Computed properties of BaPb2P2O8 (R3m)

This crystal was derived from Ba3Nb2O8 (R-3m) by replacing 66.7% of the Ba by Pb in an ordered pattern, then replacing Nb by P.

How was it computed?
We optimised the atoms and lattice with plane-wave HSE06 in VASP, keeping the symmetry. We then ran RPA@r2SCAN (VASP) on the result. For comparison we relaxed it with r2SCAN (VASP).

Computing times, on virtual CPUs of a shared AMD EPYC server
Method | k-points | One run
HSE06 (VASP) | 3×3×3 | 6.9 min on 16 CPUs
r2SCAN (VASP) | 5×5×5 | 7.1 min on 1 CPU
LAK (VASP) | 5×5×5 | 7.6 min on 1 CPU
OFR2 (VASP) | 5×5×5 | 3.2 min on 1 CPU
HSEsol (VASP) | 3×3×3 | 2.8 min on 16 CPUs
RPA@r2SCAN (VASP) | n/a | 64 min on 16 CPUs
One run is the wall time to compute the 13-atom cell from scratch, at fixed geometry with those k-points, plus any analysis of its bands, orbitals and charges, which differs between methods. Semilocal runs correct the energies, forces and stresses of HSE06 (VASP) for a coarse k-mesh, and a single run's time leaves them out. The RPA's time for a cell covers about twenty starts of its program, on the primitive cell and several k-meshes, which count as one run.

Spin-orbit coupling is left out of the properties listed below, though the crystal holds Pb. The formation energy's elemental references include orthorhombic P. The RPA's numerical error is about 5 meV per atom in a crystal with a clear gap and 15 in one without, or at times three times that, so it doesn't resolve smaller differences. The HSE06 k-mesh is coarse, which can put its gap about 0.05 eV off.

Where are the atoms?
{"space_group": "R3m (No. 160, hexagonal axes)", "abc_angstrom": [5.546, 5.546, 20.918], "angles": [90, 90, 120], "sites": [["O", "3a", 0, 0, 0.6727], ["O", "3a", 0, 0, 0.3315], ["O", "9b", 0.1822, 0.3643, 0.0967], ["O", "9b", 0.0312, 0.5156, 0.2417], ["P", "3a", 0, 0, 0.5993], ["P", "3a", 0, 0, 0.4042], ["Pb", "3a", 0, 0, 0.9939], ["Pb", "3a", 0, 0, 0.7782], ["Ba", "3a", 0, 0, 0.2049]]}

What does the calculation predict?
Method | Band gap (eV) | Formation energy (eV/atom) | Volume per atom (Å³) | Harmonic-mean electron mass (m_e)
HSE06 | 4.97 | −2.346 | 14.29 | n/a
r2SCAN | 4.16 | −2.476 | 14.12 | 0.870
RPA@r2SCAN | n/a | −2.414 | n/a | n/a

In HSE06 the gap is indirect.

What is known of its stability?
At 0 K, PBEsol in the program VASP finds it unstable, with imaginary vibration at the zone centre (down to 43i cm⁻¹).